Relaxed structures: Ti2Cr2C3N

In Ti2Cr2C3N, every Cr atom was replaced by V or Mo. Each began in the structure of Ti2Cr2C3N, and the atoms and the lattice relaxed within its symmetry.

Ti2Cr2C3N (R-3m), relaxed in PBEsol (our DFT code):
{"group": "R-3m", "cell": {"a": 2.928, "c": 28.563}, "sites": [["C", "3b", 0, 0, 0.5], ["C", "6c", 0, 0, 0.2457], ["Cr", "6c", 0, 0, 0.1246], ["N", "3a", 0, 0, 0], ["Ti", "6c", 0, 0, 0.3779]]}

Ti2Cr2C3N (R-3m), relaxed in vdW-DF2 (VASP):
{"group": "R-3m", "cell": {"a": 3.013, "c": 29.397}, "sites": [["C", "3b", 0, 0, 0.5], ["C", "6c", 0, 0, 0.2464], ["Cr", "6c", 0, 0, 0.1245], ["N", "3a", 0, 0, 0], ["Ti", "6c", 0, 0, 0.3781]]}

Ti2Cr2C3N (R-3m), relaxed in r2SCAN+rVV10 (our DFT code):
{"group": "R-3m", "cell": {"a": 2.942, "c": 28.721}, "sites": [["C", "3b", 0, 0, 0.5], ["C", "6c", 0, 0, 0.246], ["Cr", "6c", 0, 0, 0.1246], ["N", "3a", 0, 0, 0], ["Ti", "6c", 0, 0, 0.378]]}

Ti2Cr2C3N (R-3m), relaxed in HSE06 (our DFT code):
{"group": "R-3m", "cell": {"a": 2.922, "c": 28.569}, "sites": [["C", "3b", 0, 0, 0.5], ["C", "6c", 0, 0, 0.2457], ["Cr", "6c", 0, 0, 0.1244], ["N", "3a", 0, 0, 0], ["Ti", "6c", 0, 0, 0.3784]]}

Ti2V2C3N (R-3m), relaxed in PBEsol (our DFT code):
{"group": "R-3m", "cell": {"a": 2.959, "c": 28.929}, "sites": [["C", "3b", 0, 0, 0.5], ["C", "6c", 0, 0, 0.2477], ["N", "3a", 0, 0, 0], ["Ti", "6c", 0, 0, 0.3766], ["V", "6c", 0, 0, 0.1261]]}

Ti2V2C3N (R-3m), relaxed in vdW-DF2 (VASP):
{"group": "R-3m", "cell": {"a": 3.042, "c": 29.726}, "sites": [["C", "3b", 0, 0, 0.5], ["C", "6c", 0, 0, 0.2481], ["N", "3a", 0, 0, 0], ["Ti", "6c", 0, 0, 0.377], ["V", "6c", 0, 0, 0.1262]]}

Ti2V2C3N (R-3m), relaxed in r2SCAN+rVV10 (our DFT code):
{"group": "R-3m", "cell": {"a": 2.975, "c": 29.077}, "sites": [["C", "3b", 0, 0, 0.5], ["C", "6c", 0, 0, 0.2479], ["N", "3a", 0, 0, 0], ["Ti", "6c", 0, 0, 0.3768], ["V", "6c", 0, 0, 0.1262]]}

Ti2V2C3N (R-3m), relaxed in HSE06 (our DFT code):
{"group": "R-3m", "cell": {"a": 2.96, "c": 28.873}, "sites": [["C", "3b", 0, 0, 0.5], ["C", "6c", 0, 0, 0.2477], ["N", "3a", 0, 0, 0], ["Ti", "6c", 0, 0, 0.3771], ["V", "6c", 0, 0, 0.1267]]}

Ti2Mo2C3N (R-3m), unstable to distortion according to a learned potential, relaxed in PBEsol (our DFT code):
{"group": "R-3m", "cell": {"a": 3.027, "c": 29.85}, "sites": [["C", "3b", 0, 0, 0.5], ["C", "6c", 0, 0, 0.2519], ["Mo", "6c", 0, 0, 0.122], ["N", "3a", 0, 0, 0], ["Ti", "6c", 0, 0, 0.3757]]}

Ti2Mo2C3N (R-3m), unstable to distortion according to a learned potential, relaxed in vdW-DF2 (VASP):
{"group": "R-3m", "cell": {"a": 3.112, "c": 30.744}, "sites": [["C", "3b", 0, 0, 0.5], ["C", "6c", 0, 0, 0.2522], ["Mo", "6c", 0, 0, 0.1218], ["N", "3a", 0, 0, 0], ["Ti", "6c", 0, 0, 0.3759]]}

Ti2Mo2C3N (R-3m), unstable to distortion according to a learned potential, relaxed in r2SCAN+rVV10 (our DFT code):
{"group": "R-3m", "cell": {"a": 3.042, "c": 30.016}, "sites": [["C", "3b", 0, 0, 0.5], ["C", "6c", 0, 0, 0.2519], ["Mo", "6c", 0, 0, 0.122], ["N", "3a", 0, 0, 0], ["Ti", "6c", 0, 0, 0.3758]]}

Ti2Mo2C3N (R-3m), unstable to distortion according to a learned potential, relaxed in HSE06 (our DFT code):
{"group": "R-3m", "cell": {"a": 3.026, "c": 29.861}, "sites": [["C", "3b", 0, 0, 0.5], ["C", "6c", 0, 0, 0.2519], ["Mo", "6c", 0, 0, 0.1221], ["N", "3a", 0, 0, 0], ["Ti", "6c", 0, 0, 0.3761]]}

Ti2Mo2C3N (R-3m), held on the lattice of Ti2Cr2C3N, relaxed in r2SCAN (our DFT code):
{"group": "R-3m", "cell": {"a": 2.947, "c": 28.768}, "sites": [["C", "3b", 0, 0, 0.5], ["C", "6c", 0, 0, 0.2526], ["Mo", "6c", 0, 0, 0.122], ["N", "3a", 0, 0, 0], ["Ti", "6c", 0, 0, 0.3752]]}

Ti2Mo2C3N (R-3m), held on the lattice of Ti2Cr2C3N, relaxed in PBEsol (our DFT code):
{"group": "R-3m", "cell": {"a": 2.928, "c": 28.563}, "sites": [["C", "3b", 0, 0, 0.5], ["C", "6c", 0, 0, 0.2527], ["Mo", "6c", 0, 0, 0.1221], ["N", "3a", 0, 0, 0], ["Ti", "6c", 0, 0, 0.3749]]}

Ti2Mo2C3N (R-3m), held on the lattice of Ti2Cr2C3N, relaxed in vdW-DF2 (VASP):
{"group": "R-3m", "cell": {"a": 3.013, "c": 29.398}, "sites": [["C", "3b", 0, 0, 0.5], ["C", "6c", 0, 0, 0.2527], ["Mo", "6c", 0, 0, 0.122], ["N", "3a", 0, 0, 0], ["Ti", "6c", 0, 0, 0.3753]]}

Ti2Mo2C3N (R-3m), held on the lattice of Ti2Cr2C3N, relaxed in r2SCAN+rVV10 (our DFT code):
{"group": "R-3m", "cell": {"a": 2.942, "c": 28.718}, "sites": [["C", "3b", 0, 0, 0.5], ["C", "6c", 0, 0, 0.2527], ["Mo", "6c", 0, 0, 0.122], ["N", "3a", 0, 0, 0], ["Ti", "6c", 0, 0, 0.3751]]}

Ti2Mo2C3N (R-3m), held on the lattice of Ti2Cr2C3N, relaxed in HSE06 (our DFT code):
{"group": "R-3m", "cell": {"a": 2.922, "c": 28.567}, "sites": [["C", "3b", 0, 0, 0.5], ["C", "6c", 0, 0, 0.2526], ["Mo", "6c", 0, 0, 0.1222], ["N", "3a", 0, 0, 0], ["Ti", "6c", 0, 0, 0.3753]]}
